Relaxed structures: CaPtP

Films of CaPtP with (11-20) faces were cut to different thicknesses. Each has the bulk's composition, and bare surfaces. Indices refer to the conventional cell of the ordered crystal (P63/mmc). The in-plane lattice was held at the bulk's, and all atoms relaxed.

CaPtP (P63/mmc), relaxed in r2SCAN:
{"group": "P6_3/mmc", "cell": {"a": 4.029, "c": 8.521}, "sites": [["Ca", "2a", 0, 0, 0], ["P", "2d", "1/3", "2/3", 0.75], ["Pt", "2c", "1/3", "2/3", 0.25]]}

CaPtP (P63/mmc), relaxed in PBEsol:
{"group": "P6_3/mmc", "cell": {"a": 4.01, "c": 8.428}, "sites": [["Ca", "2a", 0, 0, 0], ["P", "2d", "1/3", "2/3", 0.75], ["Pt", "2c", "1/3", "2/3", 0.25]]}

The (11-20) surface of CaPtP (P63/mmc), 4.0 Å film, relaxed in r2SCAN:
12
Lattice="8.5214 0 0 0 6.9779 0 0 0 15.0052" pbc="T T F"
P 2.13 0.583 6.153
P 6.391 6.395 6.153
Ca 0 3.489 6.604
Ca 4.261 3.489 6.604
Pt 6.391 1.454 7.113
Pt 2.13 5.524 7.113
Pt 2.13 2.035 7.892
Pt 6.391 4.942 7.892
Ca 0 0 8.401
Ca 4.261 0 8.401
P 6.391 2.906 8.852
P 2.13 4.072 8.852

The (11-20) surface of CaPtP (P63/mmc), 4.0 Å film, relaxed in PBEsol:
12
Lattice="8.4277 0 0 0 6.9461 0 0 0 15.0052" pbc="T T F"
P 2.107 0.528 6.134
P 6.321 6.418 6.134
Ca 0 3.473 6.621
Ca 4.214 3.473 6.622
Pt 6.321 1.481 7.142
Pt 2.107 5.465 7.142
Pt 2.107 1.992 7.863
Pt 6.321 4.954 7.863
Ca 0 0 8.384
Ca 4.214 0 8.384
P 6.321 2.945 8.872
P 2.107 4.001 8.872

The (11-20) surface of CaPtP (P63/mmc), 6.0 Å film, relaxed in r2SCAN:
18
Lattice="8.5214 0 0 0 6.9779 0 0 0 17.0103" pbc="T T F"
P 2.13 1.22 6.409
P 6.391 5.758 6.409
Ca 0 3.489 6.514
Ca 4.261 3.489 6.514
Pt 6.391 1.064 6.763
Pt 2.13 5.914 6.763
Ca 0 0 8.505
Ca 4.261 0 8.505
Pt 2.13 2.219 8.505
P 6.391 2.483 8.505
P 2.13 4.495 8.505
Pt 6.391 4.758 8.505
Pt 6.391 1.064 10.247
Pt 2.13 5.914 10.247
Ca 0 3.489 10.497
Ca 4.261 3.489 10.497
P 2.13 1.22 10.602
P 6.391 5.758 10.602

The (11-20) surface of CaPtP (P63/mmc), 6.0 Å film, relaxed in PBEsol:
18
Lattice="8.4277 0 0 0 6.9461 0 0 0 17.0103" pbc="T T F"
P 2.107 1.193 6.409
P 6.321 5.753 6.409
Ca 0 3.473 6.531
Ca 4.214 3.473 6.531
Pt 6.321 1.072 6.765
Pt 2.107 5.875 6.765
Ca 0 0 8.505
Ca 4.214 0 8.505
Pt 2.107 2.174 8.505
P 6.321 2.495 8.505
P 2.107 4.451 8.505
Pt 6.321 4.772 8.505
Pt 6.321 1.072 10.246
Pt 2.107 5.875 10.246
Ca 0 3.473 10.48
Ca 4.214 3.473 10.479
P 2.107 1.193 10.602
P 6.321 5.753 10.602

The (11-20) surface of CaPtP (P63/mmc), 8.0 Å film, relaxed in r2SCAN:
24
Lattice="8.5214 0 0 0 6.9779 0 0 0 19.0155" pbc="T T F"
P 2.125 1.203 6.326
P 6.397 5.775 6.326
Ca 0 3.489 6.581
Ca 4.261 3.489 6.584
Pt 6.384 1.04 6.78
Pt 2.137 5.938 6.78
Pt 2.135 2.234 8.396
Pt 6.387 4.744 8.396
Ca 0 0 8.47
Ca 4.261 0 8.473
P 6.404 2.395 8.578
P 2.118 4.582 8.578
P 2.118 1.094 10.437
P 6.404 5.884 10.437
Ca 0 3.489 10.546
Ca 4.261 3.489 10.543
Pt 6.387 1.255 10.619
Pt 2.135 5.723 10.619
Pt 2.137 2.449 12.236
Pt 6.384 4.529 12.236
Ca 0 0 12.435
Ca 4.261 0 12.432
P 6.397 2.286 12.69
P 2.125 4.692 12.69

The (11-20) surface of CaPtP (P63/mmc), 8.0 Å film, relaxed in PBEsol:
24
Lattice="8.4277 0 0 0 6.9461 0 0 0 19.0155" pbc="T T F"
P 2.104 1.204 6.338
P 6.324 5.742 6.338
Ca 0 3.473 6.595
Ca 4.214 3.473 6.597
Pt 6.319 1.029 6.786
Pt 2.109 5.917 6.786
Pt 2.108 2.213 8.42
Pt 6.32 4.733 8.42
Ca 0 0 8.479
Ca 4.214 0 8.479
P 6.324 2.397 8.566
P 2.104 4.549 8.566
P 2.104 1.076 10.45
P 6.324 5.87 10.45
Ca 0 3.473 10.536
Ca 4.214 3.473 10.536
Pt 6.32 1.26 10.596
Pt 2.108 5.686 10.596
Pt 2.109 2.444 12.23
Pt 6.319 4.503 12.23
Ca 0 0 12.42
Ca 4.214 0 12.419
P 6.324 2.269 12.678
P 2.104 4.677 12.678
